Relaxed structures: ZrTiSi2Se2

In ZrTiSi2Se2, every Si atom was replaced by Ge or Sn. Each began in the structure of ZrTiSi2Se2, and the atoms and the lattice relaxed within its symmetry.

ZrTiSi2Se2 (P4mm), relaxed in PBEsol (GPAW):
{"group": "P4mm", "cell": {"a": 3.533, "c": 8.117}, "sites": [["Se", "1a", 0, 0, 0.3782], ["Se", "1b", 0.5, 0.5, 0.1342], ["Si", "2c", 0, 0.5, 0.7388], ["Ti", "1b", 0.5, 0.5, 0.4923], ["Zr", "1a", 0, 0, 0.005]]}

ZrTiSi2Se2 (P4mm), relaxed in SOGGA (VASP):
{"group": "P4mm", "cell": {"a": 3.52, "c": 8.072}, "sites": [["Se", "1a", 0, 0, 0.3776], ["Se", "1b", 0.5, 0.5, 0.1362], ["Si", "2c", 0, 0.5, 0.7383], ["Ti", "1b", 0.5, 0.5, 0.4914], ["Zr", "1a", 0, 0, 0.0055]]}

ZrTiSi2Se2 (P4mm), relaxed in revTPSS (VASP):
{"group": "P4mm", "cell": {"a": 3.539, "c": 8.21}, "sites": [["Se", "1a", 0, 0, 0.381], ["Se", "1b", 0.5, 0.5, 0.1321], ["Si", "2c", 0, 0.5, 0.7386], ["Ti", "1b", 0.5, 0.5, 0.495], ["Zr", "1a", 0, 0, 0.0021]]}

ZrTiGe2Se2 (P4mm), relaxed in PBEsol (GPAW):
{"group": "P4mm", "cell": {"a": 3.631, "c": 8.029}, "sites": [["Ge", "2c", 0, 0.5, 0.7395], ["Se", "1a", 0, 0, 0.3746], ["Se", "1b", 0.5, 0.5, 0.1361], ["Ti", "1b", 0.5, 0.5, 0.4851], ["Zr", "1a", 0, 0, 0.0126]]}

ZrTiGe2Se2 (P4mm), relaxed in revTPSS (VASP):
{"group": "P4mm", "cell": {"a": 3.647, "c": 8.08}, "sites": [["Ge", "2c", 0, 0.5, 0.7394], ["Se", "1a", 0, 0, 0.3762], ["Se", "1b", 0.5, 0.5, 0.1348], ["Ti", "1b", 0.5, 0.5, 0.4864], ["Zr", "1a", 0, 0, 0.0113]]}

ZrTiSn2Se2 (P4mm), relaxed in PBEsol (GPAW):
{"group": "P4mm", "cell": {"a": 3.886, "c": 8.141}, "sites": [["Se", "1a", 0, 0, 0.372], ["Se", "1b", 0.5, 0.5, 0.1361], ["Sn", "2c", 0, 0.5, 0.7405], ["Ti", "1b", 0.5, 0.5, 0.4675], ["Zr", "1a", 0, 0, 0.0308]]}

ZrTiSn2Se2 (P4mm), relaxed in SOGGA (VASP):
{"group": "P4mm", "cell": {"a": 3.875, "c": 8.12}, "sites": [["Se", "1a", 0, 0, 0.3723], ["Se", "1b", 0.5, 0.5, 0.1365], ["Sn", "2c", 0, 0.5, 0.7402], ["Ti", "1b", 0.5, 0.5, 0.4674], ["Zr", "1a", 0, 0, 0.0308]]}

ZrTiSn2Se2 (P4mm), relaxed in revTPSS (VASP):
{"group": "P4mm", "cell": {"a": 3.906, "c": 8.185}, "sites": [["Se", "1a", 0, 0, 0.3736], ["Se", "1b", 0.5, 0.5, 0.1347], ["Sn", "2c", 0, 0.5, 0.7403], ["Ti", "1b", 0.5, 0.5, 0.4686], ["Zr", "1a", 0, 0, 0.03]]}

ZrTiGe2Se2 (P4mm), held on the lattice of ZrTiSi2Se2, relaxed in r2SCAN (VASP):
{"group": "P4mm", "cell": {"a": 3.556, "c": 8.318}, "sites": [["Ge", "2c", 0, 0.5, 0.7395], ["Se", "1a", 0, 0, 0.3794], ["Se", "1b", 0.5, 0.5, 0.1308], ["Ti", "1b", 0.5, 0.5, 0.4924], ["Zr", "1a", 0, 0, 0.0057]]}

ZrTiGe2Se2 (P4mm), held on the lattice of ZrTiSi2Se2, relaxed in PBEsol (GPAW):
{"group": "P4mm", "cell": {"a": 3.537, "c": 8.09}, "sites": [["Ge", "2c", 0, 0.5, 0.7392], ["Se", "1a", 0, 0, 0.3744], ["Se", "1b", 0.5, 0.5, 0.1374], ["Ti", "1b", 0.5, 0.5, 0.4867], ["Zr", "1a", 0, 0, 0.0105]]}

ZrTiGe2Se2 (P4mm), held on the lattice of ZrTiSi2Se2, relaxed in revTPSS (VASP):
{"group": "P4mm", "cell": {"a": 3.546, "c": 8.156}, "sites": [["Ge", "2c", 0, 0.5, 0.739], ["Se", "1a", 0, 0, 0.3763], ["Se", "1b", 0.5, 0.5, 0.136], ["Ti", "1b", 0.5, 0.5, 0.4883], ["Zr", "1a", 0, 0, 0.0088]]}
